Relaxed structures: CrMoN2

One point defect at a time was put into CrMoN2: N vacancy (site 1 of 4); N vacancy (site 4 of 4). The perfect cell has 32 atoms. Its lattice was held, and the atoms relaxed.

CrMoN2 (P3m1), relaxed in PBEsol (Quantum ESPRESSO):
{"group": "P3m1", "cell": {"a": 2.758, "c": 10.754}, "sites": [["Cr", "1a", 0, 0, 0.0084], ["Cr", "1a", 0, 0, 0.2406], ["Mo", "1a", 0, 0, 0.492], ["Mo", "1a", 0, 0, 0.7594], ["N", "1b", "1/3", "2/3", 0.1241], ["N", "1b", "1/3", "2/3", 0.3567], ["N", "1c", "2/3", "1/3", 0.6307], ["N", "1c", "2/3", "1/3", 0.8881]]}

A neutral N vacancy (site 1 of 4) in CrMoN2 (P3m1), 32-atom cell, relaxed in PBEsol (Quantum ESPRESSO):
{"group": "P3m1", "cell": {"a": 5.516, "c": 10.754}, "sites": [["Cr", "1b", "1/3", "2/3", 0.0073], ["Cr", "1b", "1/3", "2/3", 0.2397], ["Cr", "3d", 0.3245, 0.1623, 0.0084], ["Cr", "3d", 0.3429, 0.1715, 0.2408], ["Mo", "1b", "1/3", "2/3", 0.4897], ["Mo", "1b", "1/3", "2/3", 0.7582], ["Mo", "3d", 0.3337, 0.1669, 0.7591], ["Mo", "3d", 0.3345, 0.1672, 0.4916], ["N", "1a", 0, 0, 0.1393], ["N", "1c", "2/3", "1/3", 0.6284], ["N", "1c", "2/3", "1/3", 0.8907], ["N", "3d", 0.166, 0.3321, 0.6291], ["N", "3d", 0.1665, 0.3329, 0.8882], ["N", "3d", 0.5002, 0.0004, 0.1233], ["N", "3d", 0.5013, 0.0027, 0.3561]]}

A neutral N vacancy (site 4 of 4) in CrMoN2 (P3m1), 32-atom cell, relaxed in PBEsol (Quantum ESPRESSO):
{"group": "P3m1", "cell": {"a": 5.516, "c": 10.754}, "sites": [["Cr", "1b", "1/3", "2/3", 0.0087], ["Cr", "1b", "1/3", "2/3", 0.2415], ["Cr", "3d", 0.3432, 0.1716, 0.2415], ["Cr", "3d", 0.3463, 0.1731, 0.0057], ["Mo", "1b", "1/3", "2/3", 0.493], ["Mo", "1b", "1/3", "2/3", 0.76], ["Mo", "3d", 0.331, 0.1655, 0.4909], ["Mo", "3d", 0.3321, 0.1661, 0.7589], ["N", "1a", 0, 0, 0.3457], ["N", "1c", "2/3", "1/3", 0.6283], ["N", "1c", "2/3", "1/3", 0.8887], ["N", "3d", 0.0008, 0.5004, 0.3583], ["N", "3d", 0.1655, 0.3309, 0.8917], ["N", "3d", 0.1667, 0.3334, 0.6307], ["N", "3d", 0.5015, 0.003, 0.1257]]}
